Relaxed structures: TaFe4In

One point defect at a time was put into TaFe4In: In-on-Fe antisite; In vacancy; In-on-Ta antisite. The perfect cell has 24 atoms. Its lattice was held, and the atoms relaxed.

TaFe4In (F-43m), spin-polarized, relaxed in r2SCAN (our DFT code):
{"group": "F-43m", "cell": {"a": 6.917}, "sites": [["Fe", "16e", 0.1253, 0.1253, 0.3747], ["In", "4d", 0.25, 0.25, 0.75], ["Ta", "4a", 0, 0, 0]]}

TaFe4In (F-43m), spin-polarized, relaxed in MS-B86bl (VASP):
{"group": "F-43m", "cell": {"a": 6.848}, "sites": [["Fe", "16e", 0.1265, 0.1265, 0.3735], ["In", "4d", 0.25, 0.25, 0.75], ["Ta", "4a", 0, 0, 0]]}

A neutral In-on-Fe antisite in TaFe4In (F-43m), 24-atom cell, spin-polarized, relaxed in r2SCAN (our DFT code):
{"group": "R3m", "cell": {"a": 9.783, "c": 11.981}, "sites": [["Fe", "9b", 0.0847, 0.1695, 0.7982], ["Fe", "9b", 0.1674, 0.3348, 0.9589], ["Fe", "9b", 0.173, 0.0865, 0.4518], ["Fe", "18c", 0.0006, 0.25, 0.1245], ["In", "3a", 0, 0, 0.2466], ["In", "3a", 0, 0, 0.6247], ["In", "9b", 0.1704, 0.3407, 0.5837], ["Ta", "3a", 0, 0, 0.0007], ["Ta", "9b", 0.0109, 0.5054, 0.001]]}

A neutral In-on-Fe antisite in TaFe4In (F-43m), 24-atom cell, spin-polarized, relaxed in PBEsol (our DFT code):
{"group": "R3m", "cell": {"a": 9.592, "c": 11.748}, "sites": [["Fe", "9b", 0.0004, 0.5002, 0.6247], ["Fe", "9b", 0.0845, 0.169, 0.7987], ["Fe", "9b", 0.1727, 0.0863, 0.4495], ["Fe", "18c", 0, 0.2498, 0.125], ["In", "3a", 0, 0, 0.246], ["In", "3a", 0, 0, 0.6236], ["In", "9b", 0.1698, 0.3395, 0.5838], ["Ta", "3a", 0, 0, 0.0024], ["Ta", "9b", 0.0112, 0.5056, 0.0026]]}

A neutral In-on-Fe antisite in TaFe4In (F-43m), 24-atom cell, spin-polarized, relaxed in MS-B86bl (VASP):
{"group": "R3m", "cell": {"a": 9.684, "c": 11.86}, "sites": [["Fe", "9b", 0.0838, 0.1676, 0.799], ["Fe", "9b", 0.1674, 0.3348, 0.9586], ["Fe", "9b", 0.174, 0.087, 0.4508], ["Fe", "18c", 0.0017, 0.2505, 0.1241], ["In", "3a", 0, 0, 0.2467], ["In", "3a", 0, 0, 0.6239], ["In", "9b", 0.1697, 0.3394, 0.5837], ["Ta", "3a", 0, 0, 0.0016], ["Ta", "9b", 0.011, 0.5055, 0.0024]]}

A neutral In vacancy in TaFe4In (F-43m), 24-atom cell, spin-polarized, relaxed in r2SCAN (our DFT code):
{"group": "P-43m", "cell": {"a": 6.917}, "sites": [["Fe", "4e", 0.125, 0.125, 0.125], ["Fe", "12i", 0.1269, 0.3768, 0.3768], ["In", "3d", 0, 0, 0.5], ["Ta", "4e", 0.2585, 0.2585, 0.7415]]}

A neutral In vacancy in TaFe4In (F-43m), 24-atom cell, spin-polarized, relaxed in PBEsol (our DFT code):
{"group": "P-43m", "cell": {"a": 6.783}, "sites": [["Fe", "4e", 0.1253, 0.1253, 0.1253], ["Fe", "12i", 0.1278, 0.3765, 0.3765], ["In", "3d", 0, 0, 0.5], ["Ta", "4e", 0.262, 0.262, 0.738]]}

A neutral In vacancy in TaFe4In (F-43m), 24-atom cell, spin-polarized, relaxed in MS-B86bl (VASP):
{"group": "P-43m", "cell": {"a": 6.848}, "sites": [["Fe", "4e", 0.1248, 0.1248, 0.1248], ["Fe", "12i", 0.1275, 0.3775, 0.3775], ["In", "3d", 0, 0, 0.5], ["Ta", "4e", 0.2622, 0.2622, 0.7378]]}

A neutral In-on-Ta antisite in TaFe4In (F-43m), 24-atom cell, spin-polarized, relaxed in r2SCAN (our DFT code):
{"group": "P-43m", "cell": {"a": 6.917}, "sites": [["Fe", "4e", 0.3755, 0.3755, 0.3755], ["Fe", "12i", 0.1276, 0.1276, 0.3778], ["In", "1a", 0, 0, 0], ["In", "4e", 0.2513, 0.2513, 0.7487], ["Ta", "3c", 0, 0.5, 0.5]]}

A neutral In-on-Ta antisite in TaFe4In (F-43m), 24-atom cell, spin-polarized, relaxed in PBEsol (our DFT code):
{"group": "P-43m", "cell": {"a": 6.783}, "sites": [["Fe", "4e", 0.3765, 0.3765, 0.3765], ["Fe", "12i", 0.1275, 0.1275, 0.3781], ["In", "1a", 0, 0, 0], ["In", "4e", 0.2502, 0.2502, 0.7498], ["Ta", "3c", 0, 0.5, 0.5]]}

A neutral In-on-Ta antisite in TaFe4In (F-43m), 24-atom cell, spin-polarized, relaxed in MS-B86bl (VASP):
{"group": "P-43m", "cell": {"a": 6.848}, "sites": [["Fe", "4e", 0.3748, 0.3748, 0.3748], ["Fe", "12i", 0.1284, 0.1284, 0.378], ["In", "1a", 0, 0, 0], ["In", "4e", 0.2504, 0.2504, 0.7496], ["Ta", "3c", 0, 0.5, 0.5]]}
